Relaxed structures: Ga4PAs3

In Ga4PAs3, every Ga atom was replaced by Al or In. Each began in the structure of Ga4PAs3, and the atoms and the lattice relaxed within its symmetry.

Ga4PAs3 (Cm), relaxed in PBE+D3(BJ) (VASP):
{"group": "Cm", "cell": {"a": 13.174, "b": 3.976, "c": 6.878, "beta": 100.07}, "sites": [["As", "2a", 0.1865, 0.5, 0.559], ["As", "2a", 0.1882, 0, 0.0657], ["As", "2a", 0.4373, 0, 0.8122], ["Ga", "2a", 0.2484, 0, 0.7498], ["Ga", "2a", 0.2556, 0.5, 0.2512], ["Ga", "2a", 0.4973, 0, 0.4914], ["Ga", "2a", 0.4987, 0.5, 0.0075], ["P", "2a", 0.438, 0.5, 0.3131]]}

Ga4PAs3 (Cm), relaxed in rSCAN (VASP):
{"group": "Cm", "cell": {"a": 13.162, "b": 3.973, "c": 6.872, "beta": 100.06}, "sites": [["As", "2a", 0.1866, 0.5, 0.5586], ["As", "2a", 0.1882, 0, 0.0646], ["As", "2a", 0.4375, 0, 0.8133], ["Ga", "2a", 0.2488, 0, 0.7491], ["Ga", "2a", 0.2552, 0.5, 0.2499], ["Ga", "2a", 0.4972, 0, 0.4922], ["Ga", "2a", 0.4987, 0.5, 0.0087], ["P", "2a", 0.4377, 0.5, 0.3137]]}

Al4PAs3 (Cm), relaxed in PBE (Quantum ESPRESSO):
{"group": "Cm", "cell": {"a": 13.307, "b": 4.015, "c": 6.948, "beta": 100.05}, "sites": [["Al", "2a", 0.2486, 0, 0.7499], ["Al", "2a", 0.2553, 0.5, 0.2513], ["Al", "2a", 0.4973, 0, 0.4915], ["Al", "2a", 0.4987, 0.5, 0.0072], ["As", "2a", 0.1864, 0.5, 0.5593], ["As", "2a", 0.1882, 0, 0.0656], ["As", "2a", 0.4374, 0, 0.8121], ["P", "2a", 0.438, 0.5, 0.3131]]}

Al4PAs3 (Cm), relaxed in PBE+D3(BJ) (VASP):
{"group": "Cm", "cell": {"a": 13.161, "b": 3.972, "c": 6.872, "beta": 100.06}, "sites": [["Al", "2a", 0.2486, 0, 0.7499], ["Al", "2a", 0.2554, 0.5, 0.2513], ["Al", "2a", 0.4973, 0, 0.4915], ["Al", "2a", 0.4987, 0.5, 0.0072], ["As", "2a", 0.1863, 0.5, 0.5591], ["As", "2a", 0.1882, 0, 0.0657], ["As", "2a", 0.4375, 0, 0.812], ["P", "2a", 0.4381, 0.5, 0.3133]]}

Al4PAs3 (Cm), relaxed in rSCAN (VASP):
{"group": "Cm", "cell": {"a": 13.184, "b": 3.978, "c": 6.884, "beta": 100.05}, "sites": [["Al", "2a", 0.2487, 0, 0.7499], ["Al", "2a", 0.2549, 0.5, 0.2513], ["Al", "2a", 0.4975, 0, 0.4922], ["Al", "2a", 0.4989, 0.5, 0.0066], ["As", "2a", 0.1865, 0.5, 0.5595], ["As", "2a", 0.1882, 0, 0.0653], ["As", "2a", 0.4374, 0, 0.8122], ["P", "2a", 0.4379, 0.5, 0.313]]}

In4PAs3 (Cm), relaxed in PBE (Quantum ESPRESSO):
{"group": "Cm", "cell": {"a": 14.375, "b": 4.336, "c": 7.504, "beta": 100.07}, "sites": [["As", "2a", 0.1865, 0.5, 0.5593], ["As", "2a", 0.188, 0, 0.0655], ["As", "2a", 0.4374, 0, 0.8119], ["In", "2a", 0.2486, 0, 0.7501], ["In", "2a", 0.2552, 0.5, 0.2512], ["In", "2a", 0.4976, 0, 0.4922], ["In", "2a", 0.4987, 0.5, 0.0067], ["P", "2a", 0.4381, 0.5, 0.3133]]}

In4PAs3 (Cm), relaxed in PBE+D3(BJ) (VASP):
{"group": "Cm", "cell": {"a": 14.21, "b": 4.286, "c": 7.416, "beta": 100.08}, "sites": [["As", "2a", 0.1864, 0.5, 0.5592], ["As", "2a", 0.1879, 0, 0.0655], ["As", "2a", 0.4374, 0, 0.8118], ["In", "2a", 0.2485, 0, 0.75], ["In", "2a", 0.2553, 0.5, 0.2512], ["In", "2a", 0.4975, 0, 0.4923], ["In", "2a", 0.4987, 0.5, 0.0066], ["P", "2a", 0.4382, 0.5, 0.3134]]}

In4PAs3 (Cm), relaxed in rSCAN (VASP):
{"group": "Cm", "cell": {"a": 14.197, "b": 4.283, "c": 7.414, "beta": 100.08}, "sites": [["As", "2a", 0.1865, 0.5, 0.5604], ["As", "2a", 0.1881, 0, 0.066], ["As", "2a", 0.4374, 0, 0.8111], ["In", "2a", 0.2487, 0, 0.7511], ["In", "2a", 0.2547, 0.5, 0.2522], ["In", "2a", 0.4976, 0, 0.4919], ["In", "2a", 0.4989, 0.5, 0.0051], ["P", "2a", 0.4381, 0.5, 0.3123]]}

Al4PAs3 (Cm), held on the lattice of Ga4PAs3, relaxed in PBE (Quantum ESPRESSO):
{"group": "Cm", "cell": {"a": 13.331, "b": 4.024, "c": 6.961, "beta": 100.07}, "sites": [["Al", "2a", 0.2486, 0, 0.7499], ["Al", "2a", 0.2553, 0.5, 0.2513], ["Al", "2a", 0.4973, 0, 0.4915], ["Al", "2a", 0.4987, 0.5, 0.0072], ["As", "2a", 0.1864, 0.5, 0.5593], ["As", "2a", 0.1882, 0, 0.0656], ["As", "2a", 0.4374, 0, 0.8121], ["P", "2a", 0.438, 0.5, 0.3131]]}

Al4PAs3 (Cm), held on the lattice of Ga4PAs3, relaxed in PBE+D3(BJ) (VASP):
{"group": "Cm", "cell": {"a": 13.174, "b": 3.976, "c": 6.878, "beta": 100.07}, "sites": [["Al", "2a", 0.2486, 0, 0.7498], ["Al", "2a", 0.2554, 0.5, 0.2513], ["Al", "2a", 0.4973, 0, 0.4915], ["Al", "2a", 0.4987, 0.5, 0.0072], ["As", "2a", 0.1863, 0.5, 0.5592], ["As", "2a", 0.1882, 0, 0.0657], ["As", "2a", 0.4375, 0, 0.812], ["P", "2a", 0.4381, 0.5, 0.3133]]}

Al4PAs3 (Cm), held on the lattice of Ga4PAs3, relaxed in rSCAN (VASP):
{"group": "Cm", "cell": {"a": 13.162, "b": 3.973, "c": 6.872, "beta": 100.07}, "sites": [["Al", "2a", 0.2487, 0, 0.7498], ["Al", "2a", 0.2549, 0.5, 0.2512], ["Al", "2a", 0.4975, 0, 0.4922], ["Al", "2a", 0.4989, 0.5, 0.0066], ["As", "2a", 0.1865, 0.5, 0.5595], ["As", "2a", 0.1882, 0, 0.0654], ["As", "2a", 0.4375, 0, 0.8122], ["P", "2a", 0.438, 0.5, 0.3131]]}
